Computed properties of MnCoGe2 (P6/mmm)

The starting structure is that of FeGe (P6/mmm), with Fe replaced by equal parts of Mn and Co in one ordered arrangement.

Structure relaxed by PBEsol in a DFT program. Also run on that structure: r2SCAN. Relaxed separately: the machine-learned potential MACE-MPA-0.

Computing times, on virtual CPUs of a shared Intel Xeon (Granite Rapids) server
Method | k-points | One run
PBEsol | 7×7×4 | 87 s on 2 CPUs
r2SCAN | 7×7×4 | 3 min on 2 CPUs
MACE-MPA-0 | n/a | under 1 s on 1 CPU
One run is the wall time to compute the 12-atom cell from scratch, at fixed geometry with those k-points, plus any analysis of its bands, orbitals and charges, which differs between methods.

The density of states is a broadened average over interpolated bands, and can be 20% or more from the value at the Fermi level itself. The formation energy's elemental references include antiferromagnetic fcc Mn. The spins were started parallel, and another order may lie lower.

Property | Method and value
Formation energy (eV/atom) | PBEsol gives −0.225, MACE-MPA-0 gives −0.198
Spin moment per atom (μB) | PBEsol gives 0.43, r2SCAN gives 0.49
Volume per atom (Å³) | PBEsol gives 13.89, MACE-MPA-0 gives 14.38
Bulk modulus (GPa) | MACE-MPA-0 gives 133
Density of states within 0.4 eV of E_F (states/eV per atom) | PBEsol gives 0.67, r2SCAN gives 0.47

It has no band gap in PBEsol, and the states at the Fermi level are mainly Mn d and Co d.

A sample of this composition has been made, with a cell that fits P213 (Valkovskiy et al., 2016).

At 0 K, MACE-MPA-0 finds it unstable, with imaginary vibration at the zone centre (down to 77i cm⁻¹).

The crystal is hexagonal (P6/mmm). Its primitive cell in extended XYZ format, in Å:
12
Lattice="4.9614 0 0 -2.4807 4.2967 0 0 0 7.8206" pbc="T T T"
Mn 2.481 0 3.91
Mn 1.24 2.148 3.91
Mn -1.24 2.148 3.91
Co 2.481 0 0
Co 1.24 2.148 0
Co -1.24 2.148 0
Ge 0 0 0
Ge 0 2.864 1.906
Ge 2.481 1.432 1.906
Ge 0 0 3.91
Ge 0 2.864 5.914
Ge 2.481 1.432 5.914